Computed properties of CsNa2Sb (Fm-3m)

This crystal was derived from CsK2Sb (Fm-3m) by replacing K by Na.

Method
The geometry is from r2SCAN (VASP, 450 eV cutoff) under symmetry constraints. Single-point runs followed with the hybrid HSE06@PBE (GPAW). Values from PBEsol (VASP) and the machine-learned potential MACE-MPA-0+D3(BJ) follow a separate relaxation.

Computing times, on virtual CPUs of a shared Intel Xeon server
Method | k-points | One run
r2SCAN (VASP) | 6×6×6 | not given
r2SCAN (GPAW) | 6×6×6 | 65 s on 2 CPUs
PBEsol (VASP) | 6×6×6 | not given
rSCAN (GPAW) | 6×6×6 | 83 s on 2 CPUs
HSE06@PBE (GPAW) | 3×3×3 | 20 s on 2 CPUs
G0W0@LDA (ABINIT) | 3×3×3 | not given
MACE-MPA-0+D3(BJ) | n/a | under 1 s on 1 CPU
One run is the wall time to compute the 4-atom cell from scratch, at fixed geometry with those k-points, plus any analysis of its bands, orbitals and charges, which differs between methods.

Spin-orbit coupling is left out of the properties listed below, though the crystal holds Sb.

Structure
data_CsNa2Sb
_symmetry_space_group_name_H-M 'Fm-3m'
_symmetry_Int_Tables_number 225
_cell_length_a 8.063
_cell_length_b 8.063
_cell_length_c 8.063
_cell_angle_alpha 90
_cell_angle_beta 90
_cell_angle_gamma 90
loop_
_atom_site_label
_atom_site_fract_x
_atom_site_fract_y
_atom_site_fract_z
Na1 0.25 0.25 0.25
Sb1 0 0 0
Cs1 0 0 0.5

Stability
At 0 K, PBEsol finds no imaginary vibration at the zone centre.

Properties
Property | Method and value
Band gap (eV) | r2SCAN gives 1.14, PBEsol gives 0.70, HSE06@PBE gives 1.27
Formation energy (eV/atom) | r2SCAN gives −0.514, PBEsol gives −0.386, MACE-MPA-0+D3(BJ) gives −0.416
Volume per atom (Å³) | r2SCAN gives 32.76, PBEsol gives 31.87, MACE-MPA-0+D3(BJ) gives 30.58
Bulk modulus (GPa) | PBEsol gives 19, MACE-MPA-0+D3(BJ) gives 21
Harmonic-mean electron mass (m_e) | r2SCAN gives 0.305, PBEsol gives 0.269
Harmonic-mean hole mass (m_e) | r2SCAN gives 0.29, PBEsol gives 0.20

In r2SCAN the gap is indirect; the valence edge is mainly Sb p.